Relaxed structures: Li2RhGa

In Li2RhGa, one Rh atom in 8 was replaced by Pd, Ir or Au. All runs used one cell of 32 atoms, in which the atoms and the lattice relaxed.

Pd substituting for Rh in Li2RhGa (F-43m), 1 in 8, relaxed in r2SCAN (VASP):
{"group": "F-43m", "cell": {"a": 11.902}, "sites": [["Ga", "16e", 0.125, 0.125, 0.625], ["Ga", "16e", 0.1284, 0.1284, 0.1284], ["Li", "4c", 0.25, 0.25, 0.25], ["Li", "4d", 0.25, 0.25, 0.75], ["Li", "16e", 0.1248, 0.1248, 0.3752], ["Li", "16e", 0.1249, 0.1249, 0.8751], ["Li", "24f", 0, 0, 0.2486], ["Pd", "4a", 0, 0, 0], ["Rh", "4b", 0, 0, 0.5], ["Rh", "24g", 0.0005, 0.25, 0.75]]}

Pd substituting for Rh in Li2RhGa (F-43m), 1 in 8, relaxed in PBEsol (GPAW):
{"group": "F-43m", "cell": {"a": 11.918}, "sites": [["Ga", "16e", 0.1251, 0.1251, 0.6251], ["Ga", "16e", 0.128, 0.128, 0.128], ["Li", "4c", 0.25, 0.25, 0.25], ["Li", "4d", 0.25, 0.25, 0.75], ["Li", "16e", 0.1246, 0.1246, 0.8754], ["Li", "16e", 0.1247, 0.1247, 0.3753], ["Li", "24f", 0, 0, 0.25], ["Pd", "4a", 0, 0, 0], ["Rh", "4b", 0, 0, 0.5], ["Rh", "24g", 0.0004, 0.25, 0.75]]}

Ir substituting for Rh in Li2RhGa (F-43m), 1 in 8, relaxed in r2SCAN (VASP):
{"group": "F-43m", "cell": {"a": 11.876}, "sites": [["Ga", "16e", 0.1245, 0.1245, 0.1245], ["Ga", "16e", 0.1248, 0.1248, 0.6248], ["Ir", "4a", 0, 0, 0], ["Li", "4c", 0.25, 0.25, 0.25], ["Li", "4d", 0.25, 0.25, 0.75], ["Li", "16e", 0.1249, 0.1249, 0.3751], ["Li", "16e", 0.1258, 0.1258, 0.8742], ["Li", "24f", 0, 0, 0.2478], ["Rh", "4b", 0, 0, 0.5], ["Rh", "24g", 0.0002, 0.25, 0.25]]}

Ir substituting for Rh in Li2RhGa (F-43m), 1 in 8, relaxed in PBEsol (GPAW):
{"group": "F-43m", "cell": {"a": 11.892}, "sites": [["Ga", "16e", 0.1246, 0.1246, 0.1246], ["Ga", "16e", 0.125, 0.125, 0.625], ["Ir", "4a", 0, 0, 0], ["Li", "4c", 0.25, 0.25, 0.25], ["Li", "4d", 0.25, 0.25, 0.75], ["Li", "16e", 0.125, 0.125, 0.375], ["Li", "16e", 0.1255, 0.1255, 0.8745], ["Li", "24f", 0, 0, 0.2492], ["Rh", "4b", 0, 0, 0.5], ["Rh", "24g", 0.0001, 0.25, 0.25]]}

Au substituting for Rh in Li2RhGa (F-43m), 1 in 8, relaxed in r2SCAN (VASP):
{"group": "F-43m", "cell": {"a": 11.945}, "sites": [["Au", "4a", 0, 0, 0], ["Ga", "16e", 0.125, 0.125, 0.625], ["Ga", "16e", 0.1313, 0.1313, 0.1313], ["Li", "4c", 0.25, 0.25, 0.25], ["Li", "4d", 0.25, 0.25, 0.75], ["Li", "16e", 0.1244, 0.1244, 0.3756], ["Li", "16e", 0.125, 0.125, 0.875], ["Li", "24f", 0, 0, 0.2486], ["Rh", "4b", 0, 0, 0.5], ["Rh", "24g", 0.001, 0.25, 0.75]]}

Au substituting for Rh in Li2RhGa (F-43m), 1 in 8, relaxed in PBEsol (GPAW):
{"group": "F-43m", "cell": {"a": 11.961}, "sites": [["Au", "4a", 0, 0, 0], ["Ga", "16e", 0.125, 0.125, 0.625], ["Ga", "16e", 0.1311, 0.1311, 0.1311], ["Li", "4c", 0.25, 0.25, 0.25], ["Li", "4d", 0.25, 0.25, 0.75], ["Li", "16e", 0.1246, 0.1246, 0.3754], ["Li", "16e", 0.1251, 0.1251, 0.8749], ["Li", "24f", 0, 0, 0.2496], ["Rh", "4b", 0, 0, 0.5], ["Rh", "24g", 0.001, 0.25, 0.75]]}
